Crystal record: As2GeO5 (Cmc21)

This crystal was built from Bi2GeO5 (Cmc21) by replacing Bi by As.

How was it computed?
Structure relaxed by r2SCAN in a DFT program. Also run on that structure: the hybrid HSE06. Relaxed separately: PBEsol and the machine-learned potential MACE-MPA-0.

Computing times, on virtual CPUs of a shared AMD EPYC server
Method | k-points | One run
r2SCAN | 5×5×5 | 88 s on 1 CPU
PBEsol | 5×5×5 | 46 s on 1 CPU
r2SCAN (second run) | 5×5×5 | 60 s on 1 CPU
HSE06 | 3×3×3 | 39 s on 2 CPUs
LC-ωPBE | 3×3×3 | 74 s on 2 CPUs
MACE-MPA-0 | n/a | under 1 s on 1 CPU
One run is the wall time to compute the 16-atom cell from scratch, at fixed geometry with those k-points, plus any analysis of its bands, orbitals and charges, which differs between methods.

A machine-learned potential finds that this structure, once disturbed, distorts and gains at least 6 meV per atom.

Where are the atoms?
Orthorhombic, Cmc21 (No. 36), with a = 17.511 Å, b = 4.997 Å, c = 5.326 Å
O 4a (0, 0.592, 0.194), 8b (0.0825, 0.126, 0.080), 8b (0.2061, 0.042, 0.786)
Ge 4a (0, 0.302, 0.007)
As 8b (0.3475, 0.357, 0.014)

Ge has 4 O at 1.73 to 1.76 Å; As has 3 O at 1.79 to 1.85 Å.

What does the calculation predict?
Property | r2SCAN | HSE06 | PBEsol | MACE-MPA-0
Band gap (eV) | 2.90 | 3.81 | 2.18 | n/a
Formation energy (eV/atom) | −1.372 | n/a | −1.317 | −1.451
Volume per atom (Å³) | 14.56 | n/a | 14.14 | 16.34
Mean static permittivity | 8.6 | n/a | 10.8 | n/a
Harmonic-mean electron mass (m_e) | 0.717 | n/a | 0.755 | n/a
Harmonic-mean hole mass (m_e) | n/a | n/a | 1.80 | n/a

In r2SCAN the gap is direct; the valence edge is mainly O p. LC-ωPBE typically makes a semiconductor's gap 4.5 eV too wide. The hybrid LC-ωPBE in a DFT program disagrees on the band gap, giving 9.24 eV.

What is known of its stability?
At 0 K, r2SCAN finds no imaginary vibration at the zone centre, though PBEsol finds it unstable against strain.